Relaxed structures from a DFT study of Hf on Ge's site in GeSi (F-43m)

They can include metastable forms and reference structures, such as a clean host or a free molecule. Learned potentials proposed many of the starting structures, and made any amorphous part.

A periodic cell (Ge26HfSi27), relaxed in r2SCAN:
54
Lattice="-8.3202 0 8.3202 0 8.3202 8.3202 -8.3202 8.3202 0" pbc="T T T"
Ge -2.702 2.703 0.025
Hf -7.991 7.849 0.326
Ge -5.565 2.796 2.778
Ge -0.022 2.803 2.811
Ge -11.123 8.323 2.813
Si -6.946 6.957 4.139
Si -4.163 4.176 4.164
Si -9.705 9.699 4.168
Ge -5.483 0.027 5.503
Ge -0.038 5.47 5.498
Ge -5.556 5.57 5.53
Ge -11.103 11.079 5.545
Ge -8.317 2.717 5.631
Ge -11.08 5.525 5.593
Ge -8.32 8.316 5.559
Ge -5.535 11.075 5.584
Si -6.921 4.179 6.93
Si -4.157 6.941 6.932
Si -9.709 12.445 6.945
Si -9.69 6.928 6.959
Si -12.464 9.703 6.957
Si -6.923 9.685 6.96
Ge -5.513 2.807 8.308
Ge -8.302 5.54 8.348
Ge -2.837 5.467 8.299
Ge -11.077 8.316 8.339
Ge -5.527 8.306 8.35
Ge -8.321 11.066 8.334
Si -9.719 4.179 9.727
Si -6.91 6.922 9.736
Si -12.502 6.966 9.714
Si -9.694 9.693 9.741
Si -4.162 9.723 9.731
Si -15.227 9.878 9.746
Si -12.483 12.446 9.733
Si -6.955 12.493 9.699
Si -9.95 15.124 9.803
Ge -11.107 5.575 11.102
Ge -8.297 8.306 11.119
Ge -13.857 8.386 11.118
Ge -11.077 11.078 11.123
Ge -13.862 13.836 11.123
Ge -8.364 13.857 11.108
Si -9.711 6.952 12.501
Si -12.43 9.702 12.545
Si -6.934 9.727 12.497
Si -15.251 12.441 12.498
Si -9.698 12.44 12.544
Si -12.457 15.226 12.498
Ge -11.015 8.348 13.959
Si -15.134 15.127 15.016
Si -12.426 12.424 15.299
Si -9.509 9.565 15.471
Ge -13.846 13.846 16.628

A periodic cell (Ge63HfSi64), relaxed in r2SCAN:
128
Lattice="-11.0936 0 11.0936 0 11.0936 11.0936 -11.0936 11.0936 0" pbc="T T T"
Ge -2.697 2.697 0.003
Hf -10.704 10.665 0.388
Ge -2.849 0.03 2.837
Ge -0.025 2.85 2.833
Si -6.946 6.948 4.147
Si -9.727 9.734 4.129
Si -4.17 4.169 4.154
Si -12.482 12.488 4.167
Ge -5.552 0.009 5.541
Ge -2.782 2.779 5.543
Ge -0.012 5.543 5.539
Ge -5.557 5.557 5.535
Ge -8.337 8.338 5.52
Ge -11.1 11.096 5.547
Ge -13.868 8.313 5.554
Ge -8.318 13.87 5.558
Si -6.939 4.17 6.922
Si -9.713 6.948 6.918
Si -4.169 6.941 6.924
Si -12.483 9.708 6.934
Si -6.946 9.715 6.919
Si -15.256 12.486 6.931
Si -9.709 12.481 6.934
Si -12.486 15.253 6.93
Ge -8.255 0.031 8.243
Ge -0.031 8.244 8.234
Ge -5.55 2.78 8.31
Ge -13.854 5.521 8.333
Ge -2.783 5.544 8.309
Ge -8.324 5.562 8.303
Ge -16.632 8.313 8.318
Ge -11.096 8.319 8.32
Ge -5.561 8.326 8.304
Ge -13.868 11.097 8.317
Ge -8.32 11.095 8.322
Ge -11.097 13.866 8.317
Ge -5.523 13.856 8.333
Ge -8.317 16.63 8.318
Ge -11.093 2.698 8.396
Si -9.706 4.175 9.69
Si -12.479 6.931 9.708
Si -6.937 6.94 9.699
Si -15.252 9.709 9.703
Si -9.709 9.71 9.704
Si -4.17 9.711 9.69
Si -18.018 12.488 9.704
Si -12.483 12.485 9.705
Si -6.929 12.481 9.709
Si -15.257 15.255 9.701
Si -9.709 15.252 9.704
Si -12.488 18.015 9.699
Ge -8.26 2.847 11.068
Ge -11.091 5.544 11.095
Ge -5.555 5.542 11.084
Ge -2.86 8.244 11.06
Ge -13.867 8.32 11.091
Ge -8.322 8.319 11.09
Ge -16.639 11.097 11.087
Ge -11.096 11.094 11.091
Ge -5.545 11.089 11.097
Ge -13.87 13.867 11.09
Ge -8.321 13.866 11.092
Ge -11.102 16.634 11.085
Ge -5.524 16.616 11.092
Si -12.498 4.176 12.482
Si -15.267 6.949 12.476
Si -9.709 6.938 12.479
Si -18.058 9.736 12.461
Si -12.483 9.711 12.478
Si -6.936 9.706 12.478
Si -15.251 12.481 12.478
Si -9.71 12.484 12.477
Si -4.173 12.499 12.479
Si -20.75 12.719 12.531
Si -18.001 15.278 12.489
Si -12.483 15.252 12.479
Si -6.947 15.27 12.475
Si -15.288 17.988 12.486
Si -9.733 18.054 12.453
Si -12.743 20.724 12.543
Ge -8.338 16.667 13.848
Ge -13.883 5.563 13.864
Ge -8.32 5.552 13.867
Ge -16.666 8.338 13.85
Ge -11.096 8.321 13.864
Ge -5.551 8.317 13.867
Ge -13.867 11.093 13.867
Ge -8.323 11.092 13.862
Ge -19.421 11.155 13.86
Ge -16.629 13.868 13.869
Ge -11.095 13.866 13.866
Ge -5.564 13.881 13.861
Ge -13.871 16.628 13.871
Ge -11.143 19.422 13.855
Si -12.487 6.942 15.25
Si -15.268 9.714 15.243
Si -9.707 9.707 15.25
Si -6.943 12.489 15.247
Si -9.713 15.271 15.239
Si -18.008 12.494 15.273
Si -12.478 12.481 15.256
Si -15.244 15.243 15.274
Si -20.793 15.28 15.281
Si -18.024 18.025 15.257
Si -12.486 18.01 15.268
Si -15.28 20.794 15.284
Ge -13.881 8.327 16.628
Ge -8.32 8.316 16.636
Ge -11.091 11.088 16.639
Ge -8.329 13.882 16.626
Ge -16.635 16.637 16.645
Ge -16.619 11.099 16.663
Ge -13.853 13.855 16.664
Ge -11.099 16.618 16.661
Si -12.496 9.712 18.019
Si -9.711 12.497 18.014
Si -18.008 15.245 18.038
Si -20.796 17.988 17.992
Si -15.24 18.01 18.04
Si -17.995 20.794 17.999
Si -15.209 12.461 18.072
Si -12.455 15.21 18.074
Ge -13.792 11.104 19.489
Si -20.733 20.724 20.536
Si -15.206 15.208 20.826
Si -18.008 18.008 20.796
Si -12.279 12.294 21.004
Ge -19.423 19.422 22.138

A periodic cell (Ge26HfSi27, charge +2), relaxed in HSE06:
54
Lattice="-8.3202 0 8.3202 0 8.3202 8.3202 -8.3202 8.3202 0" pbc="T T T"
Ge -2.721 2.726 0.006
Ge -0.006 2.725 2.718
Ge -5.565 2.871 2.757
Ge -8.316 5.569 2.843
Ge -2.894 0.206 2.888
Si -4.158 4.215 4.158
Si -6.915 6.984 4.185
Si -9.68 9.776 4.227
Ge -5.427 0.203 5.423
Ge -8.315 2.723 5.601
Ge -2.752 2.874 5.564
Ge -11.064 5.564 5.576
Ge -5.558 5.552 5.554
Ge -8.317 8.339 5.567
Si -6.94 4.163 6.935
Si -4.191 6.985 6.91
Si -6.936 9.742 6.932
Si -9.687 6.954 6.95
Si -12.408 9.776 6.957
Si -9.667 12.552 6.968
Ge -5.596 2.728 8.307
Ge -8.321 5.54 8.319
Ge -13.799 5.571 8.327
Ge -2.838 5.575 8.307
Ge -11.07 8.338 8.321
Ge -5.571 8.339 8.314
Ge -8.32 11.119 8.319
Hf -8.315 15.84 8.326
Si -15.36 9.577 9.591
Si -9.703 4.162 9.701
Si -12.452 6.984 9.725
Si -6.952 6.954 9.684
Si -9.706 9.741 9.702
Si -4.232 9.779 9.675
Si -12.534 12.435 9.72
Si -6.97 12.549 9.671
Si -10.093 15.119 10.091
Ge -11.08 5.555 11.082
Ge -5.578 5.563 11.059
Ge -8.323 8.337 11.066
Ge -13.875 8.364 11.082
Ge -11.096 11.108 11.093
Si -6.965 9.775 12.409
Si -15.238 12.434 12.424
Si -9.726 6.988 12.452
Si -12.48 9.726 12.479
Si -9.724 12.433 12.534
Si -12.479 15.204 12.476
Ge -8.325 5.575 13.798
Ge -11.085 8.365 13.877
Ge -13.865 11.108 13.863
Si -14.869 15.123 14.869
Si -12.426 12.435 15.235
Si -9.593 9.569 15.371

A periodic cell (Ge26HfSi27), relaxed in HSE06:
54
Lattice="-8.3202 0 8.3202 0 8.3202 8.3202 -8.3202 8.3202 0" pbc="T T T"
Hf -7.811 7.753 0.466
Ge -2.829 0.049 2.793
Si -4.167 4.198 4.114
Si -6.946 6.988 4.083
Si -9.699 9.731 4.131
Ge -5.485 0.048 5.449
Ge -2.781 2.792 5.499
Ge -11.068 5.537 5.532
Ge -5.559 5.591 5.478
Ge -8.319 8.338 5.512
Si -6.927 4.197 6.876
Si -9.694 6.95 6.905
Si -4.161 6.967 6.876
Si -12.468 9.729 6.9
Si -6.921 9.717 6.903
Si -9.704 12.482 6.893
Ge -2.851 5.485 8.239
Ge -5.505 2.839 8.255
Ge -8.311 5.554 8.291
Ge -11.088 8.335 8.28
Ge -5.541 8.323 8.294
Ge -8.322 11.095 8.278
Si -6.959 12.529 9.641
Si -9.725 4.197 9.675
Si -6.923 6.939 9.678
Si -12.517 6.988 9.655
Si -9.697 9.716 9.678
Si -4.174 9.744 9.672
Si -15.216 9.928 9.703
Si -12.475 12.467 9.691
Si -9.969 15.182 9.731
Ge -11.122 5.59 11.043
Ge -5.562 11.147 11.04
Ge -8.342 2.84 11.095
Ge -5.535 5.548 11.063
Ge -8.306 8.323 11.059
Ge -13.838 8.431 11.082
Ge -11.067 11.096 11.079
Ge -8.379 13.862 11.076
Si -9.723 6.967 12.439
Si -6.929 9.744 12.428
Si -15.229 12.468 12.443
Si -12.391 9.715 12.529
Si -9.675 12.423 12.527
Si -12.459 15.245 12.459
Ge -8.357 5.487 13.747
Ge -8.302 10.998 13.94
Ge -13.841 11.096 13.851
Ge -10.966 8.361 13.954
Si -15.185 15.181 14.949
Si -12.392 12.421 15.245
Si -9.402 9.475 15.523
Ge -13.844 13.863 16.543
Ge -10.982 10.997 16.622

A periodic cell (Ge26HfSi27, charge -1, net moment 1 μB), relaxed in HSE06:
54
Lattice="-8.3202 0 8.3202 0 8.3202 8.3202 -8.3202 8.3202 0" pbc="T T T"
Ge -5.537 2.787 2.787
Ge -11.069 8.304 2.795
Si -6.979 6.982 4.088
Si -4.167 4.229 4.156
Si -9.706 9.761 4.158
Ge -2.777 2.831 5.546
Ge -5.544 5.65 5.504
Ge -8.328 8.345 5.536
Ge -11.059 5.512 5.58
Ge -13.843 8.301 5.572
Ge -8.262 2.709 5.715
Si -6.888 4.263 6.911
Si -9.7 6.963 6.942
Si -4.168 7 6.921
Si -6.926 9.717 6.934
Si -12.481 9.758 6.936
Si -9.686 12.518 6.946
Hf -1.234 7.108 7.081
Ge -5.591 2.798 8.305
Ge -8.305 5.584 8.337
Ge -11.105 8.345 8.316
Ge -5.52 8.357 8.349
Ge -8.307 11.104 8.333
Ge -10.93 2.708 8.381
Ge -11.211 13.834 8.433
Si -15.578 9.756 9.388
Si -12.554 6.982 9.663
Si -6.915 6.972 9.728
Si -9.704 9.716 9.717
Si -4.113 9.737 9.739
Si -6.926 12.501 9.716
Si -9.609 15.345 9.698
Si -9.733 4.265 9.752
Si -12.532 12.41 9.773
Ge -14.1 8.4 10.862
Ge -8.338 2.803 11.049
Ge -11.139 5.651 11.1
Ge -8.293 8.354 11.127
Ge -11.082 11.066 11.145
Ge -8.373 13.821 11.113
Ge -13.84 13.9 11.112
Si -12.603 9.646 12.355
Si -15.178 12.407 12.418
Si -9.713 6.988 12.481
Si -6.904 9.735 12.534
Si -12.434 15.254 12.524
Si -9.664 12.399 12.581
Ge -16.521 13.817 13.746
Ge -11.072 8.614 13.899
Ge -13.815 11.065 13.877
Si -12.38 12.399 15.295
Si -15.267 15.33 15.34
Si -9.054 9.636 15.912
Ge -13.849 13.819 16.588

A periodic cell (Ge26HfSi27, charge -2), relaxed in HSE06:
54
Lattice="-8.3202 0 8.3202 0 8.3202 8.3202 -8.3202 8.3202 0" pbc="T T T"
Ge -5.529 2.788 2.804
Ge -11.046 8.299 2.778
Si -6.956 6.98 4.104
Si -4.156 4.23 4.179
Si -9.717 9.763 4.172
Ge -5.543 5.641 5.527
Ge -8.324 8.343 5.54
Ge -2.764 2.841 5.583
Ge -11.062 5.515 5.575
Ge -13.855 8.275 5.583
Ge -8.281 2.702 5.694
Si -6.898 4.236 6.912
Si -9.696 6.956 6.947
Si -12.488 9.747 6.937
Si -6.922 9.72 6.941
Si -4.199 7.007 6.952
Hf -1.263 7.074 7.049
Si -9.643 12.541 6.952
Ge -5.624 2.751 8.315
Ge -8.306 5.565 8.343
Ge -11.102 8.34 8.324
Ge -8.295 11.108 8.343
Ge -10.957 2.707 8.366
Ge -5.528 8.36 8.366
Ge -11.211 13.865 8.456
Si -15.64 9.673 9.372
Si -12.548 6.981 9.685
Si -6.913 6.961 9.733
Si -9.694 9.715 9.722
Si -4.115 9.743 9.748
Si -12.531 12.398 9.746
Si -6.913 12.508 9.728
Si -9.508 15.408 9.669
Si -9.743 4.246 9.753
Ge -14.082 8.418 10.886
Ge -8.345 2.77 11.033
Ge -11.126 5.65 11.117
Ge -8.283 8.342 11.131
Ge -11.08 11.07 11.142
Ge -8.358 13.845 11.114
Ge -13.824 13.883 11.1
Si -12.566 9.634 12.378
Si -15.174 12.384 12.388
Si -9.67 6.975 12.488
Si -6.901 9.727 12.539
Si -12.429 15.262 12.51
Si -9.659 12.415 12.563
Ge -16.493 13.789 13.724
Ge -11.079 8.594 13.946
Ge -13.809 11.059 13.869
Si -12.396 12.413 15.294
Si -15.316 15.31 15.356
Si -9.092 9.633 15.876
Ge -13.85 13.837 16.59

A periodic cell (Ge26HfSi27, charge -4), relaxed in HSE06:
54
Lattice="-8.3202 0 8.3202 0 8.3202 8.3202 -8.3202 8.3202 0" pbc="T T T"
Hf -7.068 7.039 1.25
Si -4.186 4.198 4.136
Si -9.746 9.744 4.125
Si -6.971 6.973 4.151
Ge -2.782 2.806 5.541
Ge -5.568 5.596 5.52
Ge -8.355 8.333 5.515
Si -6.939 4.173 6.872
Si -9.725 6.945 6.915
Si -4.151 6.952 6.902
Si -12.513 9.743 6.902
Si -6.951 9.716 6.911
Si -9.72 12.539 6.921
Ge -5.624 2.751 8.305
Ge -8.34 5.525 8.3
Ge -11.125 8.329 8.29
Ge -5.544 8.327 8.313
Ge -8.352 11.101 8.291
Ge -2.75 5.615 8.351
Si -15.7 9.665 9.259
Si -9.669 15.733 9.276
Si -9.769 4.175 9.698
Si -6.951 6.932 9.693
Si -12.493 6.967 9.668
Si -9.73 9.715 9.694
Si -4.163 9.746 9.712
Si -12.495 12.484 9.669
Si -6.943 12.45 9.672
Ge -8.341 2.752 11.016
Ge -2.767 8.3 11.041
Ge -11.123 5.596 11.072
Ge -8.326 8.329 11.102
Ge -13.87 8.493 11.091
Ge -11.113 11.102 11.101
Ge -5.569 11.116 11.069
Ge -8.511 13.835 11.072
Ge -13.869 13.858 11.091
Si -9.739 6.951 12.493
Si -6.922 9.749 12.481
Si -15.292 12.486 12.464
Si -12.487 15.277 12.475
Si -12.406 9.677 12.557
Si -9.686 12.402 12.568
Ge -13.864 11.101 13.846
Ge -8.288 5.617 13.894
Ge -5.594 8.301 13.881
Ge -11.1 13.855 13.851
Ge -10.942 8.385 14.023
Ge -8.351 10.944 13.994
Si -12.387 12.401 15.263
Si -15.679 15.734 15.3
Si -9.223 9.245 15.751
Ge -13.874 13.825 16.451
Ge -10.968 10.943 16.608

A periodic cell (Ge26HfSi27, charge -3, net moment 1 μB), relaxed in HSE06:
54
Lattice="-8.3202 0 8.3202 0 8.3202 8.3202 -8.3202 8.3202 0" pbc="T T T"
Hf -7.054 7.077 1.266
Si -4.192 4.213 4.131
Si -9.75 9.741 4.113
Si -6.988 6.979 4.159
Ge -2.801 2.798 5.521
Ge -5.564 5.612 5.516
Ge -8.366 8.345 5.514
Si -6.924 4.191 6.885
Si -9.726 6.951 6.913
Si -4.141 6.965 6.908
Si -12.521 9.741 6.899
Si -6.952 9.717 6.912
Si -9.735 12.523 6.907
Ge -5.628 2.747 8.303
Ge -8.341 5.535 8.3
Ge -2.776 5.575 8.344
Ge -11.12 8.343 8.28
Ge -5.549 8.329 8.311
Ge -2.658 10.976 8.32
Ge -8.36 11.105 8.284
Si -15.725 9.688 9.233
Si -9.66 15.552 9.39
Si -6.985 12.511 9.648
Si -9.759 4.197 9.717
Si -6.953 6.938 9.69
Si -12.481 6.988 9.661
Si -9.727 9.719 9.694
Si -4.182 9.753 9.711
Si -12.509 12.463 9.675
Ge -8.344 2.747 11.007
Ge -2.78 8.299 11.036
Ge -5.558 5.533 11.077
Ge -11.126 5.616 11.082
Ge -8.328 8.331 11.097
Ge -13.885 8.539 11.078
Ge -11.12 11.089 11.102
Ge -5.594 11.153 11.055
Ge -8.522 13.853 11.127
Si -15.285 12.462 12.441
Si -9.731 6.968 12.508
Si -6.93 9.749 12.474
Si -12.492 15.267 12.456
Si -12.398 9.664 12.567
Si -9.705 12.385 12.576
Ge -13.866 11.088 13.839
Ge -11.102 13.861 13.848
Ge -8.295 5.567 13.862
Ge -5.582 8.294 13.861
Ge -10.923 8.407 14.046
Ge -8.328 10.968 13.998
Si -12.381 12.385 15.239
Si -15.517 15.505 15.301
Si -9.249 9.385 15.745
Ge -13.809 13.839 16.461

A periodic cell (Ge26HfSi27, charge +1, net moment 1 μB), relaxed in HSE06:
54
Lattice="-8.3202 0 8.3202 0 8.3202 8.3202 -8.3202 8.3202 0" pbc="T T T"
Ge -5.537 2.763 2.784
Ge -11.061 8.322 2.808
Si -4.175 4.196 4.144
Si -6.989 6.968 4.087
Si -9.687 9.755 4.168
Ge -2.792 2.809 5.528
Ge -5.547 5.628 5.48
Ge -8.323 8.336 5.538
Ge -11.049 5.512 5.595
Ge -13.834 8.324 5.58
Ge -5.508 11.072 5.568
Ge -8.238 2.717 5.743
Si -6.881 4.275 6.926
Si -9.696 6.961 6.945
Si -4.17 6.968 6.892
Si -6.93 9.706 6.93
Si -9.705 12.479 6.937
Si -12.471 9.755 6.952
Hf -1.272 7.195 7.051
Si -8.968 1.31 7.673
Ge -5.549 2.841 8.305
Ge -8.299 5.603 8.342
Ge -11.103 8.336 8.318
Ge -5.514 8.358 8.337
Ge -8.312 11.088 8.332
Ge -5.516 13.78 8.281
Ge -10.898 2.712 8.404
Ge -11.184 13.818 8.411
Si -15.518 9.845 9.442
Si -12.556 6.971 9.652
Si -6.916 6.979 9.726
Si -9.712 9.705 9.713
Si -4.101 9.709 9.732
Si -6.924 12.46 9.717
Si -9.644 15.273 9.734
Si -9.717 4.275 9.759
Si -12.52 12.434 9.798
Ge -14.114 8.37 10.85
Ge -8.335 2.844 11.089
Ge -11.162 5.628 11.091
Ge -5.525 5.607 11.116
Ge -8.305 8.357 11.128
Ge -11.075 11.07 11.137
Ge -8.361 13.78 11.127
Si -12.65 9.687 12.315
Si -15.165 12.434 12.44
Si -9.751 6.967 12.47
Si -6.91 9.71 12.541
Si -12.425 15.232 12.536
Si -9.674 12.369 12.607
Ge -11.138 8.606 13.823
Ge -16.552 13.818 13.777
Si -12.355 12.367 15.288
Si -15.227 15.272 15.312

A periodic cell (Ge26HfSi27, charge +2), relaxed in DD-RSH-CAM:
54
Lattice="-8.3202 0 8.3202 0 8.3202 8.3202 -8.3202 8.3202 0" pbc="T T T"
Ge -5.568 2.874 2.754
Ge -8.317 5.569 2.844
Ge -2.898 0.214 2.891
Si -4.158 4.213 4.158
Si -6.913 6.985 4.182
Si -9.677 9.78 4.228
Ge -5.423 0.212 5.419
Ge -8.319 2.718 5.607
Ge -2.749 2.878 5.566
Ge -11.064 5.565 5.576
Ge -5.558 5.551 5.554
Ge -8.316 8.338 5.566
Si -6.94 4.161 6.935
Si -4.189 6.987 6.907
Si -6.935 9.742 6.932
Si -9.686 6.954 6.951
Si -12.407 9.78 6.96
Si -9.665 12.558 6.97
Ge -11.035 2.721 8.322
Ge -5.602 2.723 8.31
Ge -8.321 5.537 8.319
Ge -13.797 5.572 8.326
Ge -2.84 5.576 8.308
Ge -11.071 8.337 8.322
Ge -5.571 8.338 8.313
Ge -8.32 11.119 8.319
Hf -8.314 15.809 8.327
Si -15.38 9.564 9.571
Si -9.703 4.16 9.701
Si -12.454 6.985 9.727
Si -6.953 6.954 9.684
Si -9.706 9.742 9.703
Si -4.234 9.783 9.671
Si -12.537 12.434 9.718
Si -6.972 12.555 9.669
Si -10.1 15.118 10.098
Ge -8.322 2.72 11.032
Ge -11.08 5.554 11.082
Ge -5.578 5.564 11.059
Ge -8.325 8.337 11.067
Ge -13.883 8.373 11.074
Ge -11.096 11.11 11.093
Si -6.968 9.779 12.408
Si -15.24 12.433 12.421
Si -9.729 6.99 12.454
Si -12.48 9.725 12.479
Si -9.722 12.432 12.537
Si -12.479 15.208 12.476
Ge -8.324 5.576 13.796
Ge -11.077 8.374 13.885
Ge -13.865 11.11 13.862
Si -14.862 15.123 14.862
Si -12.423 12.434 15.237
Si -9.573 9.556 15.392

A periodic cell (Ge26HfSi27), relaxed in DD-RSH-CAM:
54
Lattice="-8.3202 0 8.3202 0 8.3202 8.3202 -8.3202 8.3202 0" pbc="T T T"
Hf -7.796 7.736 0.48
Ge -2.831 0.054 2.793
Si -4.167 4.199 4.114
Si -6.948 6.99 4.077
Si -9.698 9.732 4.131
Ge -5.486 0.053 5.446
Ge -2.782 2.792 5.498
Ge -11.068 5.536 5.533
Ge -5.561 5.593 5.476
Ge -8.318 8.336 5.511
Si -6.93 4.197 6.871
Si -9.693 6.95 6.905
Si -4.16 6.972 6.871
Si -12.467 9.73 6.902
Si -6.92 9.716 6.903
Si -9.703 12.48 6.894
Ge -2.853 5.485 8.234
Ge -5.506 2.841 8.252
Ge -8.311 5.552 8.29
Ge -11.088 8.334 8.282
Ge -5.54 8.322 8.294
Ge -8.32 11.094 8.279
Si -6.961 12.536 9.639
Si -9.729 4.197 9.672
Si -6.923 6.939 9.677
Si -12.523 6.99 9.654
Si -9.697 9.716 9.678
Si -4.174 9.749 9.668
Si -15.221 9.928 9.698
Si -12.475 12.466 9.691
Si -9.973 15.185 9.728
Ge -11.125 5.593 11.041
Ge -5.565 11.151 11.037
Ge -8.345 2.841 11.093
Ge -5.535 5.548 11.064
Ge -8.306 8.323 11.06
Ge -13.839 8.438 11.082
Ge -11.066 11.095 11.08
Ge -8.385 13.863 11.076
Si -9.727 6.971 12.44
Si -6.933 9.749 12.428
Si -15.229 12.468 12.444
Si -12.387 9.714 12.532
Si -9.673 12.419 12.532
Si -12.458 15.245 12.46
Ge -8.362 5.487 13.745
Ge -8.31 10.988 13.95
Ge -13.84 11.096 13.852
Ge -10.956 8.371 13.963
Si -15.187 15.184 14.945
Si -12.388 12.416 15.247
Si -9.381 9.454 15.544
Ge -13.843 13.863 16.537
Ge -10.972 10.987 16.614

A periodic cell (Ge26HfSi27, charge -1, net moment 1 μB), relaxed in DD-RSH-CAM:
54
Lattice="-8.3202 0 8.3202 0 8.3202 8.3202 -8.3202 8.3202 0" pbc="T T T"
Ge -5.538 2.786 2.787
Ge -11.067 8.305 2.794
Si -6.979 6.982 4.086
Si -4.167 4.231 4.155
Si -9.705 9.764 4.158
Ge -2.776 2.834 5.547
Ge -5.541 5.655 5.505
Ge -8.328 8.345 5.535
Ge -11.058 5.511 5.582
Ge -13.844 8.302 5.574
Ge -8.266 2.704 5.721
Si -6.887 4.264 6.909
Si -9.699 6.964 6.943
Si -4.158 7.006 6.918
Si -6.926 9.716 6.936
Si -12.482 9.761 6.937
Si -9.686 12.525 6.946
Hf -1.239 7.101 7.076
Ge -5.599 2.791 8.308
Ge -8.305 5.581 8.337
Ge -11.106 8.345 8.316
Ge -5.517 8.355 8.348
Ge -8.309 11.105 8.331
Ge -10.925 2.702 8.377
Ge -11.214 13.832 8.443
Si -15.587 9.737 9.379
Si -12.557 6.983 9.662
Si -6.916 6.973 9.727
Si -9.702 9.715 9.717
Si -4.112 9.738 9.737
Si -6.927 12.501 9.716
Si -9.601 15.354 9.694
Si -9.736 4.266 9.753
Si -12.537 12.402 9.778
Ge -14.105 8.4 10.857
Ge -8.335 2.796 11.041
Ge -11.138 5.656 11.103
Ge -8.294 8.351 11.13
Ge -11.079 11.064 11.147
Ge -8.376 13.821 11.111
Ge -13.839 13.903 11.112
Si -12.608 9.647 12.349
Si -15.173 12.4 12.413
Si -9.715 6.994 12.491
Si -6.906 9.736 12.535
Si -12.433 15.256 12.525
Si -9.662 12.396 12.584
Ge -16.511 13.816 13.744
Ge -11.071 8.635 13.899
Ge -13.813 11.063 13.88
Si -12.377 12.397 15.297
Si -15.27 15.339 15.348
Si -9.056 9.627 15.91
Ge -13.85 13.818 16.585

A periodic cell (Ge26HfSi27, charge -2), relaxed in DD-RSH-CAM:
54
Lattice="-8.3202 0 8.3202 0 8.3202 8.3202 -8.3202 8.3202 0" pbc="T T T"
Ge -5.529 2.787 2.804
Ge -11.043 8.299 2.776
Si -6.956 6.979 4.101
Si -4.156 4.232 4.179
Si -9.717 9.766 4.172
Ge -5.539 5.646 5.528
Ge -8.324 8.343 5.538
Ge -2.764 2.843 5.585
Ge -11.061 5.516 5.576
Ge -13.855 8.275 5.584
Ge -8.286 2.696 5.7
Si -6.897 4.237 6.909
Si -9.694 6.957 6.949
Si -12.488 9.749 6.938
Si -6.923 9.719 6.943
Si -4.186 7.013 6.95
Hf -1.266 7.067 7.044
Si -9.645 12.546 6.952
Ge -5.631 2.747 8.316
Ge -8.305 5.561 8.343
Ge -11.103 8.34 8.324
Ge -8.296 11.109 8.342
Ge -10.951 2.701 8.362
Ge -5.525 8.358 8.365
Ge -11.214 13.861 8.466
Si -15.646 9.663 9.366
Si -12.55 6.982 9.684
Si -6.914 6.963 9.732
Si -9.693 9.714 9.722
Si -4.115 9.744 9.746
Si -6.913 12.508 9.729
Si -9.506 15.413 9.665
Si -9.747 4.248 9.753
Si -12.535 12.39 9.751
Ge -14.089 8.419 10.879
Ge -8.344 2.767 11.027
Ge -11.126 5.655 11.12
Ge -8.285 8.341 11.134
Ge -11.076 11.068 11.144
Ge -8.363 13.844 11.112
Ge -13.823 13.886 11.099
Si -12.573 9.637 12.371
Si -15.169 12.378 12.384
Si -9.674 6.98 12.498
Si -6.903 9.729 12.54
Si -12.428 15.264 12.51
Si -9.656 12.414 12.567
Ge -16.485 13.787 13.723
Ge -11.079 8.614 13.944
Ge -13.808 11.058 13.872
Si -12.392 12.411 15.295
Si -15.315 15.316 15.361
Si -9.093 9.624 15.877
Ge -13.85 13.835 16.587

A periodic cell (Ge26HfSi27, charge -4), relaxed in DD-RSH-CAM:
54
Lattice="-8.3202 0 8.3202 0 8.3202 8.3202 -8.3202 8.3202 0" pbc="T T T"
Hf -7.065 7.036 1.253
Si -4.187 4.2 4.135
Si -6.976 6.978 4.136
Si -9.746 9.745 4.124
Ge -2.783 2.807 5.541
Ge -5.573 5.602 5.514
Ge -8.356 8.332 5.512
Si -6.938 4.174 6.871
Si -9.724 6.947 6.916
Si -4.148 6.951 6.901
Si -12.513 9.745 6.903
Si -6.953 9.715 6.912
Si -9.72 12.54 6.92
Ge -5.625 2.749 8.309
Ge -8.34 5.521 8.299
Ge -11.128 8.328 8.29
Ge -5.543 8.325 8.313
Ge -8.354 11.102 8.29
Ge -2.748 5.613 8.357
Si -15.695 9.662 9.263
Si -9.666 15.729 9.282
Si -9.771 4.175 9.699
Si -6.952 6.931 9.691
Si -12.507 6.973 9.663
Si -9.73 9.714 9.693
Si -4.164 9.747 9.713
Si -12.496 12.484 9.669
Si -6.949 12.462 9.666
Ge -8.338 2.75 11.014
Ge -2.766 8.297 11.043
Ge -5.55 5.538 11.089
Ge -11.13 5.602 11.068
Ge -8.327 8.328 11.104
Ge -13.867 8.514 11.095
Ge -11.112 11.101 11.1
Ge -5.575 11.123 11.064
Ge -8.53 13.829 11.074
Si -9.74 6.951 12.495
Si -6.921 9.749 12.48
Si -15.291 12.486 12.463
Si -12.488 15.275 12.474
Si -12.399 9.681 12.565
Si -9.69 12.394 12.576
Ge -13.866 11.1 13.848
Ge -8.283 5.616 13.896
Ge -5.593 8.299 13.882
Ge -11.099 13.858 13.851
Ge -10.934 8.39 14.031
Ge -8.351 10.935 14.002
Si -12.378 12.393 15.258
Si -15.673 15.73 15.302
Si -9.217 9.242 15.757
Ge -13.871 13.82 16.434
Ge -10.961 10.934 16.607
